Computed properties of PbCdSSe (P-6m2)

The starting structure is that of InSe (P6_3/mmc), with In replaced by equal parts of Cd and Pb and half of the Se replaced by S in one ordered arrangement.

PBE+D3(BJ): plane-wave DFT (VASP), gave the structure

Computing times, on virtual CPUs of a shared server
Method | k-points | One run
PBE+D3(BJ) (VASP) | 9×9×3 | 3.4 min on 1 CPU
r2SCAN+D3(BJ) (VASP) | 9×9×3 | 7.9 min on 1 CPU
One run is the wall time to compute the 8-atom cell from scratch, at fixed geometry with those k-points, plus any analysis of its bands, orbitals and charges, which differs between methods.

A machine-learned potential finds that this structure, once disturbed, distorts and gains at least 223 meV per atom. The formation energy's elemental references include the S8 molecule.

Hexagonal, P-6m2 (No. 187), with a = 4.761 Å, c = 13.138 Å
S 2i (2/3, 1/3, 0.3570)
Se 2g (0, 0, 0.1377)
Cd 2i (2/3, 1/3, 0.1603)
Pb 2g (0, 0, 0.3625)

Cd has 1 S at 2.58 and 3 Se at 2.76 Å; Pb has 3 S at 2.75 and 1 Se at 2.95 Å.

Property | PBE+D3(BJ)
Formation energy (eV/atom) | −0.346
Volume per atom (Å³) | 32.23

It has no band gap in PBE+D3(BJ).